Trigonal SrLaPd2As2 from first principles

The starting structure is a calculated one from the Alexandria database (agm004745869).

Structure relaxed by r2SCAN in the program VASP. Relaxed separately: PBEsol (VASP) and the machine-learned potential SevenNet-0.

Computing times, on virtual CPUs of a shared Intel Xeon server
Method | k-points | One run
r2SCAN (VASP) | 9×9×4 | not given
r2SCAN (GPAW) | 9×9×4 | 2.1 min on 8 CPUs
PBEsol (VASP) | 9×9×4 | not given
mTASK (VASP) | 9×9×4 | not given
HSE06 (VASP) | 8×8×4 | not given
SevenNet-0 | n/a | under 1 s on 1 CPU
One run is the wall time to compute the 6-atom cell from scratch, at fixed geometry with those k-points, plus any analysis of its bands, orbitals and charges, which differs between methods. HSE06 (VASP) takes its exact exchange from every second k-point along each axis.

The density of states is a broadened average over interpolated bands, and can be 20% or more from the value at the Fermi level itself.

The crystal is trigonal (P-3m1). Its primitive cell in extended XYZ format, in Å:
6
Lattice="2.1726 -3.763 0 2.1726 3.763 0 0 0 8.4749" pbc="T T T"
As 2.173 -1.254 6.264
As 2.173 1.254 2.211
Sr 0 0 0
Pd 2.173 -1.254 2.178
Pd 2.173 1.254 6.297
La 0 0 4.237

At 0 K, PBEsol finds no imaginary vibration at the zone centre.

Formation energy (eV/atom): r2SCAN gives −1.276, PBEsol gives −1.133, SevenNet-0 gives −1.130
Volume per atom (Å³): r2SCAN gives 23.10, PBEsol gives 22.40, SevenNet-0 gives 23.40
Bulk modulus (GPa): PBEsol gives 85, SevenNet-0 gives 70
Density of states at E_F (states/eV per atom): r2SCAN gives 0.24, PBEsol gives 0.27
Shear modulus (GPa): PBEsol gives 35, SevenNet-0 gives 21
Debye temperature from elasticity (K): PBEsol gives 258, SevenNet-0 gives 204
Highest phonon at Γ (cm⁻¹): PBEsol gives 219, SevenNet-0 gives 162

It has no band gap in r2SCAN, and the states at the Fermi level are mainly Pd d and As p. It has none in HSE06 either.